MgCr5S8 (F-43m)

The starting structure is a calculated one from the Alexandria database (agm006117896).

PBEsol: plane-wave DFT (Quantum ESPRESSO), gave the structure
MACE-MPA-0: machine-learned potential, relaxed for itself
r2SCAN-L: meta-GGA DFT (VASP), relaxed for itself

Computing times, on virtual CPUs of a shared Intel Xeon server
Method | k-points | One run
PBEsol (Quantum ESPRESSO) | 5×5×5 | 4.1 min on 8 CPUs
r2SCAN (GPAW) | 5×5×5 | not given
r2SCAN-L (VASP) | 5×5×5 | not given
HSEsol (VASP) | 3×3×3 | not given
MACE-MPA-0 | n/a | under 1 s on 1 CPU
One run is the wall time to compute the 14-atom cell from scratch, at fixed geometry with those k-points, plus any analysis of its bands, orbitals and charges, which differs between methods.

The formation energy's elemental references include the S8 molecule. r2SCAN-L is an orbital-free form of r2SCAN, which takes the density's Laplacian in place of the kinetic energy density. Bulk MgCr5S8 was computed with parallel spins. At its relaxed geometry under PBEsol, the lower of two antiparallel starts ends about 20 meV per magnetic atom higher, and no other order was tried.

The crystal is cubic (F-43m). Its primitive cell in fractional coordinates:
a, b, c = 7.07, 7.07, 7.07 Å; α, β, γ = 60°, 60°, 60°
Mg 0 0 0
S 0.6152 0.1544 0.6152
S 0.6152 0.6152 0.1544
S 0.6152 0.6152 0.6152
S 0.1544 0.6152 0.6152
S 0.1384 0.5849 0.1384
S 0.1384 0.1384 0.5849
S 0.1384 0.1384 0.1384
S 0.5849 0.1384 0.1384
Cr 0.75 0.75 0.75
Cr 0.375 0.8751 0.375
Cr 0.375 0.375 0.8751
Cr 0.375 0.375 0.375
Cr 0.8751 0.375 0.375

Formation energy (eV/atom): PBEsol gives −0.808, MACE-MPA-0 gives −0.758, r2SCAN-L gives −1.016
Spin moment per atom (μB): PBEsol gives 1.14, r2SCAN-L gives 1.14
Volume per atom (Å³): PBEsol gives 17.85, MACE-MPA-0 gives 18.83, r2SCAN-L gives 18.41
Bulk modulus (GPa): MACE-MPA-0 gives 78

It has no band gap in PBEsol, and the states at the Fermi level are mainly Cr d. The hybrid HSE06 in the program VASP has no result, as it failed a test of convergence. PBEsol+DMFT in the program w2dynamics has no result, as its self-consistent loop didn't settle.

At 0 K, MACE-MPA-0 finds no imaginary vibration at the zone centre.